Relaxed structures: SnGeSeTe

In SnGeSeTe, every Sn atom was replaced by Cu, Pt or Pb. Each began in the structure of SnGeSeTe, and the atoms and the lattice relaxed within its symmetry.

SnGeSeTe (P4/mmm), unstable to distortion according to a learned potential, relaxed in r2SCAN (our DFT code):
{"group": "P4/mmm", "cell": {"a": 4.293, "c": 5.965}, "sites": [["Ge", "1a", 0, 0, 0], ["Se", "1c", 0.5, 0.5, 0], ["Sn", "1d", 0.5, 0.5, 0.5], ["Te", "1b", 0, 0, 0.5]]}

CuGeSeTe (P4/mmm), unstable to distortion according to a learned potential, relaxed in PBEsol (VASP):
{"group": "P4/mmm", "cell": {"a": 3.814, "c": 5.628}, "sites": [["Cu", "1d", 0.5, 0.5, 0.5], ["Ge", "1a", 0, 0, 0], ["Se", "1c", 0.5, 0.5, 0], ["Te", "1b", 0, 0, 0.5]]}

PtGeSeTe (P4/mmm), unstable to distortion according to a learned potential, relaxed in PBEsol (VASP):
{"group": "P4/mmm", "cell": {"a": 3.875, "c": 5.528}, "sites": [["Ge", "1a", 0, 0, 0], ["Pt", "1d", 0.5, 0.5, 0.5], ["Se", "1c", 0.5, 0.5, 0], ["Te", "1b", 0, 0, 0.5]]}

PbGeSeTe (P4/mmm), unstable to distortion according to a learned potential, relaxed in PBEsol (VASP):
{"group": "P4/mmm", "cell": {"a": 4.321, "c": 5.985}, "sites": [["Ge", "1a", 0, 0, 0], ["Pb", "1d", 0.5, 0.5, 0.5], ["Se", "1c", 0.5, 0.5, 0], ["Te", "1b", 0, 0, 0.5]]}

PbGeSeTe (P4/mmm), held on the lattice of SnGeSeTe, relaxed in r2SCAN (our DFT code):
{"group": "P4/mmm", "cell": {"a": 4.29, "c": 5.967}, "sites": [["Ge", "1a", 0, 0, 0], ["Pb", "1d", 0.5, 0.5, 0.5], ["Se", "1c", 0.5, 0.5, 0], ["Te", "1b", 0, 0, 0.5]]}

PbGeSeTe (P4/mmm), held on the lattice of SnGeSeTe, relaxed in PBEsol (VASP):
{"group": "P4/mmm", "cell": {"a": 4.239, "c": 5.909}, "sites": [["Ge", "1a", 0, 0, 0], ["Pb", "1d", 0.5, 0.5, 0.5], ["Se", "1c", 0.5, 0.5, 0], ["Te", "1b", 0, 0, 0.5]]}
